Relaxed structures: AgAsO3

In AgAsO3, a fraction x of the Ag atoms was replaced by Au. Every composition used one cell of 20 atoms with 4 of these sites, and the atoms and the lattice relaxed.

AuAsO3 (C2/c), unstable to distortion according to a learned potential, relaxed in PBE:
{"group": "C2/c", "cell": {"a": 12.59, "b": 14.201, "c": 4.863, "beta": 97.14}, "sites": [["As", "8f", 0.2487, 0.0732, 0.8434], ["Au", "4e", 0, 0.1409, 0.75], ["Au", "4e", 0, 0.3963, 0.25], ["O", "8f", 0.128, 0.388, 0.0375], ["O", "8f", 0.1552, 0.1514, 0.9096], ["O", "8f", 0.2278, 0.0415, 0.4864]]}
